Relaxed structures: MnFePtNi5

The amount of Li in MnFePtNi5 was varied, by putting it in place of one Ni atom (next to 4 Mn and 8 Ni) in cells of 32, 16 and 8 atoms. In each cell the atoms and the lattice relaxed.

Li substituting for Ni (next to 4 Mn and 8 Ni) in MnFePtNi5 (P4/mmm), 5% Li, spin-polarized, relaxed in PBEsol (VASP):
{"group": "I4/mmm", "cell": {"a": 7.197, "c": 14.146}, "sites": [["Fe", "8f", 0.25, 0.25, 0.25], ["Li", "2b", 0, 0, 0.5], ["Mn", "8h", 0.2469, 0.2469, 0], ["Ni", "2a", 0, 0, 0], ["Ni", "4c", 0, 0.5, 0], ["Ni", "16n", 0, 0.2494, 0.1225], ["Ni", "16n", 0, 0.252, 0.3785], ["Pt", "4d", 0, 0.5, 0.25], ["Pt", "4e", 0, 0, 0.2523]]}

Li substituting for Ni (next to 4 Mn and 8 Ni) in MnFePtNi5 (P4/mmm), 10% Li, spin-polarized, relaxed in PBEsol (VASP):
{"group": "I4/mmm", "cell": {"a": 5.102, "c": 14.104}, "sites": [["Fe", "4d", 0, 0.5, 0.25], ["Li", "2a", 0, 0, 0], ["Mn", "4c", 0, 0.5, 0], ["Ni", "2b", 0, 0, 0.5], ["Ni", "16m", 0.2467, 0.2467, 0.3778], ["Pt", "4e", 0, 0, 0.2466]]}

Li substituting for Ni (next to 4 Mn and 8 Ni) in MnFePtNi5 (P4/mmm), 20% Li, spin-polarized, relaxed in PBEsol (VASP):
8
Lattice="3.6614 0 0 0 3.6614 0 0 0 6.8746" pbc="T T T"
Mn 0 0 0
Li 1.831 1.831 0
Ni 1.831 0 1.671
Ni 0 1.831 1.671
Fe 0 0 3.437
Pt 1.831 1.831 3.437
Ni 1.831 0 5.204
Ni 0 1.831 5.204
